Relaxed structures: HfFePtAl

One point defect at a time was put into HfFePtAl: Hf-on-Al antisite; Pt-on-Fe antisite; Hf vacancy. The perfect cell has 32 atoms. Its lattice was held, and the atoms relaxed.

HfFePtAl (F-43m), spin-polarized, relaxed in PBEsol (Quantum ESPRESSO):
{"group": "F-43m", "cell": {"a": 6.186}, "sites": [["Al", "4b", 0, 0, 0.5], ["Fe", "4d", 0.25, 0.25, 0.75], ["Hf", "4a", 0, 0, 0], ["Pt", "4c", 0.25, 0.25, 0.25]]}

HfFePtAl (F-43m), spin-polarized, relaxed in rVV10 (our DFT code):
{"group": "F-43m", "cell": {"a": 6.3}, "sites": [["Al", "4b", 0, 0, 0.5], ["Fe", "4d", 0.25, 0.25, 0.75], ["Hf", "4a", 0, 0, 0], ["Pt", "4c", 0.25, 0.25, 0.25]]}

HfFePtAl (F-43m), spin-polarized, relaxed in r2SCAN+rVV10 (our DFT code):
{"group": "F-43m", "cell": {"a": 6.219}, "sites": [["Al", "4b", 0, 0, 0.5], ["Fe", "4d", 0.25, 0.25, 0.75], ["Hf", "4a", 0, 0, 0], ["Pt", "4c", 0.25, 0.25, 0.25]]}

A neutral Hf-on-Al antisite in HfFePtAl (F-43m), 32-atom cell, spin-polarized, relaxed in r2SCAN (our DFT code):
{"group": "F-43m", "cell": {"a": 12.476}, "sites": [["Al", "4c", 0.25, 0.25, 0.25], ["Al", "24f", 0, 0, 0.2493], ["Fe", "16e", 0.124, 0.124, 0.124], ["Fe", "16e", 0.1261, 0.1261, 0.6261], ["Hf", "4a", 0, 0, 0], ["Hf", "4b", 0, 0, 0.5], ["Hf", "4d", 0.25, 0.25, 0.75], ["Hf", "24g", 0.0037, 0.25, 0.25], ["Pt", "16e", 0.1233, 0.1233, 0.8767], ["Pt", "16e", 0.1242, 0.1242, 0.3758]]}

A neutral Hf-on-Al antisite in HfFePtAl (F-43m), 32-atom cell, spin-polarized, relaxed in PBEsol (Quantum ESPRESSO):
{"group": "F-43m", "cell": {"a": 12.372}, "sites": [["Al", "4c", 0.25, 0.25, 0.25], ["Al", "24f", 0, 0, 0.2493], ["Fe", "16e", 0.1242, 0.1242, 0.1242], ["Fe", "16e", 0.1265, 0.1265, 0.6265], ["Hf", "4a", 0, 0, 0], ["Hf", "4b", 0, 0, 0.5], ["Hf", "4d", 0.25, 0.25, 0.75], ["Hf", "24g", 0.0034, 0.25, 0.25], ["Pt", "16e", 0.123, 0.123, 0.877], ["Pt", "16e", 0.124, 0.124, 0.376]]}

A neutral Hf-on-Al antisite in HfFePtAl (F-43m), 32-atom cell, spin-polarized, relaxed in rVV10 (our DFT code):
{"group": "F-43m", "cell": {"a": 12.599}, "sites": [["Al", "4c", 0.25, 0.25, 0.25], ["Al", "24f", 0, 0, 0.2492], ["Fe", "16e", 0.1242, 0.1242, 0.1242], ["Fe", "16e", 0.1261, 0.1261, 0.6261], ["Hf", "4a", 0, 0, 0], ["Hf", "4b", 0, 0, 0.5], ["Hf", "4d", 0.25, 0.25, 0.75], ["Hf", "24g", 0.0036, 0.25, 0.25], ["Pt", "16e", 0.1232, 0.1232, 0.8768], ["Pt", "16e", 0.124, 0.124, 0.376]]}

A neutral Hf-on-Al antisite in HfFePtAl (F-43m), 32-atom cell, spin-polarized, relaxed in r2SCAN+rVV10 (our DFT code):
{"group": "F-43m", "cell": {"a": 12.438}, "sites": [["Al", "4c", 0.25, 0.25, 0.25], ["Al", "24f", 0, 0, 0.2493], ["Fe", "16e", 0.124, 0.124, 0.124], ["Fe", "16e", 0.1261, 0.1261, 0.6261], ["Hf", "4a", 0, 0, 0], ["Hf", "4b", 0, 0, 0.5], ["Hf", "4d", 0.25, 0.25, 0.75], ["Hf", "24g", 0.0036, 0.25, 0.25], ["Pt", "16e", 0.1233, 0.1233, 0.8767], ["Pt", "16e", 0.1242, 0.1242, 0.3758]]}

A neutral Hf vacancy in HfFePtAl (F-43m), 32-atom cell, spin-polarized, relaxed in r2SCAN (our DFT code):
{"group": "F-43m", "cell": {"a": 12.476}, "sites": [["Al", "4c", 0.25, 0.25, 0.25], ["Al", "4d", 0.25, 0.25, 0.75], ["Al", "24f", 0, 0, 0.2512], ["Fe", "16e", 0.1071, 0.1071, 0.1071], ["Fe", "16e", 0.124, 0.124, 0.624], ["Hf", "4b", 0, 0, 0.5], ["Hf", "24g", 0.0002, 0.25, 0.25], ["Pt", "16e", 0.1255, 0.1255, 0.3745], ["Pt", "16e", 0.126, 0.126, 0.874]]}

A neutral Hf vacancy in HfFePtAl (F-43m), 32-atom cell, spin-polarized, relaxed in PBEsol (Quantum ESPRESSO):
{"group": "F-43m", "cell": {"a": 12.372}, "sites": [["Al", "4c", 0.25, 0.25, 0.25], ["Al", "4d", 0.25, 0.25, 0.75], ["Al", "24f", 0, 0, 0.249], ["Fe", "16e", 0.1091, 0.1091, 0.1091], ["Fe", "16e", 0.1239, 0.1239, 0.6239], ["Hf", "4b", 0, 0, 0.5], ["Hf", "24g", 0.0004, 0.25, 0.75], ["Pt", "16e", 0.125, 0.125, 0.375], ["Pt", "16e", 0.126, 0.126, 0.874]]}

A neutral Hf vacancy in HfFePtAl (F-43m), 32-atom cell, spin-polarized, relaxed in rVV10 (our DFT code):
{"group": "F-43m", "cell": {"a": 12.599}, "sites": [["Al", "4c", 0.25, 0.25, 0.25], ["Al", "4d", 0.25, 0.25, 0.75], ["Al", "24f", 0, 0, 0.2496], ["Fe", "16e", 0.1096, 0.1096, 0.1096], ["Fe", "16e", 0.1242, 0.1242, 0.6242], ["Hf", "4b", 0, 0, 0.5], ["Hf", "24g", 0.0004, 0.25, 0.75], ["Pt", "16e", 0.125, 0.125, 0.875], ["Pt", "16e", 0.1256, 0.1256, 0.3744]]}

A neutral Hf vacancy in HfFePtAl (F-43m), 32-atom cell, spin-polarized, relaxed in r2SCAN+rVV10 (our DFT code):
{"group": "F-43m", "cell": {"a": 12.438}, "sites": [["Al", "4c", 0.25, 0.25, 0.25], ["Al", "4d", 0.25, 0.25, 0.75], ["Al", "24f", 0, 0, 0.251], ["Fe", "16e", 0.1071, 0.1071, 0.1071], ["Fe", "16e", 0.1241, 0.1241, 0.6241], ["Hf", "4b", 0, 0, 0.5], ["Hf", "24g", 0.0002, 0.25, 0.25], ["Pt", "16e", 0.1254, 0.1254, 0.3746], ["Pt", "16e", 0.1259, 0.1259, 0.8741]]}
